Relaxed structures: RbTmO2

Films of RbTmO2 with (11-20) faces were cut to different thicknesses. Each has the bulk's composition, and bare surfaces. The in-plane lattice was held at the bulk's, and all atoms relaxed.

The (11-20) surface of RbTmO2 (R-3m), 3.4 Å film, spin-polarized, relaxed in PBEsol (our DFT code):
8
Lattice="6.6992 0.0001 0 -1.7512 5.668 0 0 0 14.7125" pbc="T T F"
Rb -0.876 2.834 6.227
O 1.665 1.308 6.655
O 3.283 4.36 6.655
Tm 3.35 0 6.909
Tm 2.474 2.834 7.804
O 4.159 1.526 8.058
O 0.789 4.142 8.058
Rb 0 0 8.485

The (11-20) surface of RbTmO2 (R-3m), 3.4 Å film, spin-polarized, relaxed in r2SCAN (VASP):
8
Lattice="6.7751 0.0089 0 -1.7636 5.7082 0 0 0 14.7125" pbc="T T F"
Rb -0.882 2.854 6.213
O 1.693 1.316 6.634
O 3.319 4.401 6.634
Tm 3.388 0.004 6.942
Tm 2.506 2.859 7.77
O 4.2 1.547 8.078
O 0.811 4.17 8.078
Rb 0 0 8.5
